Tetragonal AgCo2Cu from first principles

AgCo2Cu was modelled from RhCo2Cu (I4/mmm; itself made from Co by substitution) by replacing Rh by Ag.

The geometry is from PBEsol (VASP, 500 eV cutoff) under symmetry constraints. Single-point runs followed with r2SCAN (VASP). Values from the machine-learned potential MACE-MPA-0 follow a separate relaxation.

Computing times, on virtual CPUs of a shared server
Method | k-points | One run
PBEsol (VASP) | 14×14×14 | 2.7 min on 2 CPUs
r2SCAN (VASP) | 14×14×14 | 9.9 min on 4 CPUs
MACE-MPA-0 | n/a | under 1 s on 1 CPU
One run is the wall time to compute the 4-atom cell from scratch, at fixed geometry with those k-points, plus any analysis of its bands, orbitals and charges, which differs between methods.

The plasma energy is the unscreened one, from the bands' slopes on the Fermi surface, which was sampled on a fine grid of its own, and not on the k-mesh. It is not the plasmon's energy, which is shifted by transitions between bands. Among metals that have been measured, Drude fits to optical data mostly come within 10% of such values for simple and noble metals. They are up to about 40% lower for transition metals and their compounds, and lower still for strongly correlated ones. The mean over directions is a root mean square. Bulk AgCo2Cu was computed with parallel spins. At its relaxed geometry under PBEsol, the lower of two antiparallel starts ends about 35 meV per magnetic atom higher, and no other order was tried.

Property | Method and value
Formation energy (eV/atom) | PBEsol gives 0.358, MACE-MPA-0 gives 0.360
Spin moment per atom (μB) | PBEsol gives 0.85, r2SCAN gives 0.92
Volume per atom (Å³) | PBEsol gives 12.29, MACE-MPA-0 gives 13.03
Drude plasma energy (mean over directions), in eV | PBEsol gives 6.49

It has no band gap in PBEsol, and the states at the Fermi level are mainly Co d.

At 0 K, MACE-MPA-0 finds it unstable, with imaginary vibration in a supercell of 32 atoms (down to 45i cm⁻¹). In PBEsol it is unstable against its elements.

Tetragonal, I4/mmm (No. 139), with a = 3.555 Å, c = 7.778 Å
Co 4d (0, 1/2, 1/4)
Cu 2b (0, 0, 1/2)
Ag 2a (0, 0, 0)